Computed properties of ZrNb3Mo2N6 (P3m1)

The starting structure is that of MoN (P6_3/mmc), with 1/2 of the Mo replaced by Nb and 1/6 of the Mo replaced by Zr in one ordered arrangement.

Method
The geometry is from PBE (VASP, 520 eV cutoff) under symmetry constraints. Values from the machine-learned potential PET-OMAD-S follow a separate relaxation.

Computing times, on virtual CPUs of a shared server
Method | k-points | One run
PBE (VASP) | 13×13×2 | 3.7 min on 4 CPUs
r2SCAN (VASP) | 13×13×2 | 14 min on 4 CPUs
PET-OMAD-S | n/a | under 1 s on 1 CPU
One run is the wall time to compute the 12-atom cell from scratch, at fixed geometry with those k-points, plus any analysis of its bands, orbitals and charges, which differs between methods.

A machine-learned potential finds that this structure, once disturbed, distorts and gains at least 8 meV per atom. The density of states is a broadened average over interpolated bands, and can be 20% or more from the value at the Fermi level itself.

Structure
Trigonal, P3m1 (No. 156), with a = 2.936 Å, c = 17.455 Å
N 1c (2/3, 1/3, 0.0800), 1b (1/3, 2/3, 0.2404), 1c (2/3, 1/3, 0.4203), 1b (1/3, 2/3, 0.5861), 1c (2/3, 1/3, 0.7531), 1b (1/3, 2/3, 0.9198)
Zr 1a (0, 0, 0.3305)
Nb 1a (0, 0, 0.5010), 1a (0, 0, 0.6689), 1a (0, 0, 0.8367)
Mo 1a (0, 0, 0.0012), 1a (0, 0, 0.1620)

Stability
At 0 K, PET-OMAD-S finds it unstable, with imaginary vibration in a supercell of 48 atoms (down to 192i cm⁻¹).

Properties
Method | Formation energy (eV/atom) | Volume per atom (Å³) | Bulk modulus (GPa) | Density of states within 0.4 eV of E_F (states/eV per atom)
PBE | −0.851 | 10.86 | n/a | 0.38
PET-OMAD-S | −1.031 | 10.58 | 303 | n/a

It has no band gap in PBE, and the states at the Fermi level are mainly Mo d and Nb d.